Relaxed structures: W3Si4

Films of W3Si4 with (100) faces were cut to different thicknesses. Each has the bulk's composition, and bare surfaces. The in-plane lattice was held at the bulk's, and all atoms relaxed.

The (100) surface of W3Si4 (I4/mmm), 4.8 Å film, relaxed in r2SCAN:
21
Lattice="18.9977 0 0 0 3.1824 0 0 0 16.1725" pbc="T T F"
Si 6.774 1.591 6.396
Si 12.224 1.591 6.396
Si 1.411 1.591 6.59
W 4.014 1.591 6.617
W 14.983 1.591 6.617
Si 17.587 1.591 6.59
W 9.499 1.591 6.884
W 0 0 8.086
Si 2.661 0 8.086
W 5.446 0 8.086
Si 7.897 0 8.086
Si 11.1 0 8.086
W 13.552 0 8.086
Si 16.337 0 8.086
W 9.499 1.591 9.288
Si 1.411 1.591 9.582
W 4.014 1.591 9.556
W 14.983 1.591 9.556
Si 17.587 1.591 9.582
Si 6.774 1.591 9.776
Si 12.224 1.591 9.776

The (100) surface of W3Si4 (I4/mmm), 4.8 Å film, relaxed in PBEsol:
21
Lattice="19.0184 0 0 0 3.1722 0 0 0 16.1725" pbc="T T F"
Si 6.784 1.586 6.387
Si 12.235 1.586 6.387
Si 1.413 1.586 6.576
W 4.013 1.586 6.632
W 15.005 1.586 6.632
Si 17.606 1.586 6.576
W 9.509 1.586 6.881
W 0 0 8.086
Si 2.651 0 8.086
W 5.462 0 8.086
Si 7.91 0 8.086
Si 11.108 0 8.086
W 13.556 0 8.086
Si 16.368 0 8.086
W 9.509 1.586 9.291
W 4.013 1.586 9.541
W 15.005 1.586 9.541
Si 1.413 1.586 9.597
Si 17.606 1.586 9.597
Si 6.784 1.586 9.786
Si 12.235 1.586 9.786

The (100) surface of W3Si4 (I4/mmm), 4.8 Å film, relaxed in r2SCAN+SOC:
21
Lattice="18.9866 0 0 0 3.1827 0 0 0 16.1725" pbc="T T F"
Si 6.767 1.591 6.401
Si 12.22 1.591 6.401
Si 1.406 1.591 6.581
W 4.006 1.591 6.615
W 14.98 1.591 6.615
Si 17.581 1.591 6.581
W 9.493 1.591 6.881
W 0 0 8.086
Si 2.654 0 8.086
W 5.445 0 8.086
Si 7.897 0 8.086
Si 11.089 0 8.086
W 13.542 0 8.086
Si 16.333 0 8.086
W 9.493 1.591 9.292
Si 1.406 1.591 9.591
W 4.006 1.591 9.558
W 14.98 1.591 9.558
Si 17.581 1.591 9.591
Si 6.767 1.591 9.772
Si 12.22 1.591 9.772

The (100) surface of W3Si4 (I4/mmm), 6.3 Å film, relaxed in r2SCAN:
28
Lattice="18.9977 0 0 0 3.1824 0 0 0 17.7588" pbc="T T F"
Si 1.553 1.591 6.446
Si 17.445 1.591 6.446
Si 6.941 1.591 6.503
Si 12.056 1.591 6.503
W 4.155 1.591 6.614
W 14.843 1.591 6.614
W 9.499 1.591 6.778
W 0 0 7.845
Si 2.702 0 7.96
Si 16.296 0 7.96
W 5.576 0 8.114
W 13.422 0 8.114
Si 8.155 0 8.151
Si 10.842 0 8.151
Si 1.344 1.591 9.608
W 3.923 1.591 9.644
W 15.075 1.591 9.644
Si 17.654 1.591 9.608
Si 6.797 1.591 9.798
Si 12.201 1.591 9.798
W 9.499 1.591 9.913
W 0 0 10.981
W 5.344 0 11.144
W 13.654 0 11.144
Si 2.558 0 11.256
Si 7.946 0 11.313
Si 11.052 0 11.313
Si 16.44 0 11.256

The (100) surface of W3Si4 (I4/mmm), 6.3 Å film, relaxed in PBEsol:
28
Lattice="19.0184 0 0 0 3.1722 0 0 0 17.7588" pbc="T T F"
Si 1.555 1.586 6.435
Si 17.464 1.586 6.435
Si 6.953 1.586 6.505
Si 12.065 1.586 6.505
W 4.157 1.586 6.63
W 14.861 1.586 6.63
W 9.509 1.586 6.79
W 0 0 7.847
Si 2.699 0 7.965
Si 16.319 0 7.965
W 5.587 0 8.125
W 13.431 0 8.125
Si 8.162 0 8.168
Si 10.857 0 8.168
Si 1.347 1.586 9.59
W 3.922 1.586 9.634
W 15.096 1.586 9.634
Si 17.671 1.586 9.59
Si 6.81 1.586 9.794
Si 12.209 1.586 9.794
W 9.509 1.586 9.912
W 0 0 10.968
W 5.352 0 11.129
W 13.667 0 11.129
Si 2.556 0 11.254
Si 7.955 0 11.323
Si 11.064 0 11.323
Si 16.463 0 11.254

The (100) surface of W3Si4 (I4/mmm), 6.3 Å film, relaxed in r2SCAN+SOC:
28
Lattice="18.9866 0 0 0 3.1827 0 0 0 17.7588" pbc="T T F"
Si 1.55 1.591 6.439
Si 17.437 1.591 6.439
Si 6.934 1.591 6.501
Si 12.053 1.591 6.501
W 4.155 1.591 6.614
W 14.832 1.591 6.614
W 9.493 1.591 6.779
W 0 0 7.845
Si 2.698 0 7.956
Si 16.289 0 7.956
W 5.578 0 8.121
W 13.409 0 8.121
Si 8.15 0 8.152
Si 10.837 0 8.152
Si 1.344 1.591 9.606
W 3.915 1.591 9.638
W 15.071 1.591 9.638
Si 17.643 1.591 9.606
Si 6.795 1.591 9.802
Si 12.191 1.591 9.802
W 9.493 1.591 9.914
W 0 0 10.98
W 5.338 0 11.145
W 13.648 0 11.145
Si 2.56 0 11.258
Si 7.943 0 11.32
Si 11.043 0 11.32
Si 16.427 0 11.258

The (100) surface of W3Si4 (I4/mmm), 7.9 Å film, relaxed in r2SCAN:
35
Lattice="18.9977 0 0 0 3.1824 0 0 0 19.345" pbc="T T F"
Si 1.415 1.591 6.517
Si 6.882 1.591 6.471
Si 12.116 1.591 6.471
Si 17.583 1.591 6.517
W 9.499 1.591 6.612
W 4.044 1.591 6.67
W 14.953 1.591 6.67
Si 2.656 0 8.021
Si 8.164 0 8.013
Si 10.834 0 8.013
Si 16.342 0 8.021
W 0 0 8.054
W 5.555 0 8.11
W 13.443 0 8.11
Si 1.297 1.591 9.673
W 3.891 1.591 9.673
Si 6.9 1.591 9.673
W 9.499 1.591 9.673
Si 12.097 1.591 9.673
W 15.107 1.591 9.673
Si 17.701 1.591 9.673
W 5.555 0 11.235
W 13.443 0 11.235
W 0 0 11.291
Si 2.656 0 11.324
Si 8.164 0 11.332
Si 10.834 0 11.332
Si 16.342 0 11.324
W 4.044 1.591 12.675
W 9.499 1.591 12.734
W 14.953 1.591 12.675
Si 1.415 1.591 12.828
Si 17.583 1.591 12.828
Si 6.882 1.591 12.874
Si 12.116 1.591 12.874

The (100) surface of W3Si4 (I4/mmm), 7.9 Å film, relaxed in PBEsol:
35
Lattice="19.0184 0 0 0 3.1722 0 0 0 19.345" pbc="T T F"
Si 1.426 1.586 6.511
Si 6.892 1.586 6.465
Si 12.126 1.586 6.465
Si 17.593 1.586 6.511
W 9.509 1.586 6.625
W 4.053 1.586 6.687
W 14.966 1.586 6.687
Si 2.656 0 8.032
Si 8.167 0 8.025
Si 10.851 0 8.025
Si 16.362 0 8.032
W 0 0 8.059
W 5.565 0 8.119
W 13.453 0 8.119
Si 1.301 1.586 9.673
W 3.897 1.586 9.673
Si 6.905 1.586 9.673
W 9.509 1.586 9.673
Si 12.113 1.586 9.673
W 15.121 1.586 9.673
Si 17.717 1.586 9.673
W 5.565 0 11.226
W 13.453 0 11.226
W 0 0 11.286
Si 2.656 0 11.313
Si 8.167 0 11.32
Si 10.851 0 11.32
Si 16.362 0 11.313
W 4.053 1.586 12.658
W 9.509 1.586 12.72
W 14.966 1.586 12.658
Si 1.426 1.586 12.834
Si 17.593 1.586 12.834
Si 6.892 1.586 12.88
Si 12.126 1.586 12.88

The (100) surface of W3Si4 (I4/mmm), 7.9 Å film, relaxed in r2SCAN+SOC:
35
Lattice="18.9866 0 0 0 3.1827 0 0 0 19.345" pbc="T T F"
Si 1.413 1.591 6.506
Si 6.868 1.591 6.465
Si 12.118 1.591 6.465
Si 17.574 1.591 6.506
W 9.493 1.591 6.62
W 4.047 1.591 6.665
W 14.939 1.591 6.665
Si 2.652 0 8.017
Si 8.154 0 8.012
Si 10.833 0 8.012
Si 16.334 0 8.017
W 0 0 8.05
W 5.551 0 8.115
W 13.436 0 8.115
Si 1.296 1.591 9.673
W 3.883 1.591 9.673
Si 6.893 1.591 9.673
W 9.493 1.591 9.673
Si 12.094 1.591 9.673
W 15.104 1.591 9.673
Si 17.691 1.591 9.673
W 5.551 0 11.23
W 13.436 0 11.23
W 0 0 11.295
Si 2.652 0 11.328
Si 8.154 0 11.333
Si 10.833 0 11.333
Si 16.334 0 11.328
W 4.047 1.591 12.68
W 9.493 1.591 12.725
W 14.939 1.591 12.68
Si 1.413 1.591 12.839
Si 17.574 1.591 12.839
Si 6.868 1.591 12.88
Si 12.118 1.591 12.88
